Crystal record: Ti6AgSn2 (P-62m)

Ti6AgSn2 was modelled from Ti6PtSn2 (P-62m) by replacing Pt by Ag.

The geometry is from r2SCAN (our DFT code, 500 eV cutoff) under symmetry constraints. Values from the hybrid HSE06 (our DFT code), PBEsol (our DFT code) and the machine-learned potential MACE-MPA-0 follow a separate relaxation.

Computing times, on virtual CPUs of a shared AMD EPYC server
Method | k-points | One run
r2SCAN (our DFT code) | 5×5×10 | 41 s on 1 CPU
r2SCAN (VASP) | 5×5×10 | not given
PBEsol (our DFT code) | 5×5×10 | 34 s on 1 CPU
r2SCAN+SOC (our DFT code) | 5×5×10 | 66 s on 2 CPUs
HSE06 (our DFT code) | 5×5×10 | 56 s on 6 CPUs
HSEsol (our DFT code) | 5×5×10 | 57 s on 6 CPUs
MACE-MPA-0 | n/a | under 1 s on 1 CPU
PBEsol+DMFT (w2dynamics) | 12×6×6 | not given
One run is the wall time to compute the 9-atom cell from scratch, at fixed geometry with those k-points, plus any analysis of its bands, orbitals and charges, which differs between methods. DMFT's k-points and times are for primitive cells, which can have fewer atoms, and one run covers its bands and all the iterations of its loop.

HSE06 tends to make a metal's bands too wide and its moments too large, so a GGA is often nearer to measurement. The density of states is a broadened average over interpolated bands, and can be 20% or more from the value at the Fermi level itself.

Property | Method and value
Formation energy (eV/atom) | r2SCAN gives −0.146, HSE06 gives −0.104, PBEsol gives −0.175, MACE-MPA-0 gives −0.116
Volume per atom (Å³) | r2SCAN gives 18.37, HSE06 gives 18.14, PBEsol gives 17.92, MACE-MPA-0 gives 18.30
Bulk modulus (GPa) | PBEsol gives 123
Density of states at E_F (states/eV per atom) | r2SCAN gives 0.95, HSE06 gives 0.68, PBEsol gives 1.03
Shear modulus (GPa) | PBEsol gives 46
Debye temperature from elasticity (K) | PBEsol gives 338
Highest phonon at Γ (cm⁻¹) | PBEsol gives 273, MACE-MPA-0 gives 207

It has no band gap in r2SCAN, and the states at the Fermi level are mainly Ti d. It has none in HSE06 or HSEsol either. Dynamical mean-field theory (PBEsol+DMFT in w2dynamics; U = 3.7 eV and J = 0.57 eV on Ti d) describes the paramagnet at 600 K. Such results depend on U and J. The paramagnet is a Fermi liquid. It has a mass enhancement of 1.3 and no large unscreened d moment.

At 0 K, PBEsol finds an imaginary vibration in a supercell of 144 atoms, which may only come from too few k-points.

data_Ti6AgSn2
_symmetry_space_group_name_H-M 'P-62m'
_symmetry_Int_Tables_number 189
_cell_length_a 7.569
_cell_length_b 7.569
_cell_length_c 3.332
_cell_angle_alpha 90
_cell_angle_beta 90
_cell_angle_gamma 120
loop_
_atom_site_label
_atom_site_fract_x
_atom_site_fract_y
_atom_site_fract_z
Ti1 0 0.3941 0
Ti2 0 0.7336 0.5
Sn1 0.3333 0.6667 0.5
Ag1 0 0 0